Computed properties of Pb3Ge2SeTe4 (I4mm)

Pb3Ge2SeTe4 was modelled from Pb3Sn2SeTe4 (I4mm; itself made from Pb5SeTe4 by substitution) by replacing Sn by Mg, then replacing Mg by Ge.

We optimised the atoms and lattice with plane-wave PBEsol, keeping the symmetry. We then ran the hybrid HSEsol on the result. For comparison we relaxed it with the machine-learned potential MACE-MPA-0.

Computing times, on virtual CPUs of a shared Intel Xeon (Granite Rapids) server
Method | k-points | One run
PBEsol | 7×7×7 | 3.2 min on 2 CPUs
r2SCAN | 7×7×7 | 3.3 min on 2 CPUs
HSEsol | 4×4×4 | 2.6 min on 6 CPUs
MACE-MPA-0 | n/a | under 1 s on 1 CPU
One run is the wall time to compute the 10-atom cell from scratch, at fixed geometry with those k-points, plus any analysis of its bands, orbitals and charges, which differs between methods.

A machine-learned potential finds that this structure, once disturbed, distorts and gains at least 13 meV per atom. Spin-orbit coupling is left out of the properties listed below, though the crystal holds Pb and Te. In PBEsol, the valence edge lies off the points of symmetry and was only roughly located, which at times puts the hole mass 10% or more off.

{"space_group": "I4mm (No. 107)", "abc_angstrom": [4.377, 4.377, 31.107], "angles": [90, 90, 90], "sites": [["Se", "2a", 0, 0, 0.49], ["Ge", "2a", 0, 0, 0.8044], ["Ge", "2a", 0, 0, 0.4045], ["Te", "2a", 0, 0, 0.0968], ["Te", "2a", 0, 0, 0.7012], ["Te", "2a", 0, 0, 0.3045], ["Te", "2a", 0, 0, 0.8945], ["Pb", "2a", 0, 0, 0.6015], ["Pb", "2a", 0, 0, 0.2056], ["Pb", "2a", 0, 0, 0.9972]]}

Method | Band gap (eV) | Formation energy (eV/atom) | Volume per atom (Å³) | Harmonic-mean hole mass (m_e)
PBEsol | 0.54 | −0.245 | 29.80 | 0.15
HSEsol | 0.83 | n/a | n/a | n/a
MACE-MPA-0 | n/a | −0.277 | 31.82 | n/a

In PBEsol the gap is nearly direct; the valence edge is mainly Te p and Pb s.

At 0 K, MACE-MPA-0 finds it unstable, with imaginary vibration at the zone centre (down to 100i cm⁻¹).